Nb4AlC2P (P-6m2)

This crystal was modelled from Nb4GaC2P (P-6m2) by replacing Ga by Al.

How was it computed?
Our DFT code relaxed the cell in r2SCAN, with our DFT code's soft PAW datasets, plane waves to 500 eV, Gaussian smearing of 0.1 eV. A copy was also relaxed with PBEsol (our DFT code) and the machine-learned potential PET-MAD-S 1.6.

Computing times, on virtual CPUs of a shared AMD EPYC server
Method | k-points | One run
r2SCAN (our DFT code) | 14×14×3 | 50 s on 1 CPU
PBEsol (our DFT code) | 14×14×3 | 24 s on 1 CPU
SCAN (VASP) | 14×14×3 | not given
TM (VASP) | 14×14×3 | not given
HSE06 (our DFT code) | 11×11×3 | 56 s on 4 CPUs
HISS (our DFT code) | 11×11×3 | 60 s on 4 CPUs
PET-MAD-S 1.6 | n/a | under 1 s on 1 CPU
One run is the wall time to compute the 8-atom cell from scratch, at fixed geometry with those k-points, plus any analysis of its bands, orbitals and charges, which differs between methods.

The formation energy's elemental references include diamond-cubic C and orthorhombic P. The resistivity is only the part that phonons cause in a perfect, ordered crystal, by the Boltzmann equation with harmonic phonons and no thermal expansion. In tests, half of 74 compounds measured 1.1 to 2 times r2SCAN's value, or 1.2 to 2.1 times PBEsol's, in part from their defects. A quarter measured more, carbides often several times as much, and a few about a third less than was computed. The mean over directions is the inverse of the mean conductivity, and is near a polycrystal's value.

Where are the atoms?
The crystal is hexagonal (P-6m2). Its primitive cell in POSCAR format:
Nb4AlC2P
1.0
3.2113 0 0
-1.6056 2.781 0
0 0 12.6874
C P Al Nb
2 1 1 4
Direct
0.6667 0.3333 0.2642
0.6667 0.3333 0.7358
0.3333 0.6667 0.5
0 0 0
0 0 0.3619
0 0 0.6381
0.3333 0.6667 0.1734
0.3333 0.6667 0.8266

What does the calculation predict?
Method | Formation energy (eV/atom) | Volume per atom (Å³) | Resistivity from phonons at 300 K (mean over directions), in μΩ cm | Bulk modulus (GPa)
r2SCAN | −0.762 | 14.16 | 26.2 | n/a
PBEsol | −0.739 | 13.87 | 21.1 | 203
PET-MAD-S 1.6 | −0.768 | 14.16 | n/a | 189

It has no band gap in r2SCAN, and the states at the Fermi level are mainly Nb d. It has none in HSE06 or HISS either.

What is known of its stability?
At 0 K, r2SCAN finds no imaginary vibration in a supercell of 400 atoms.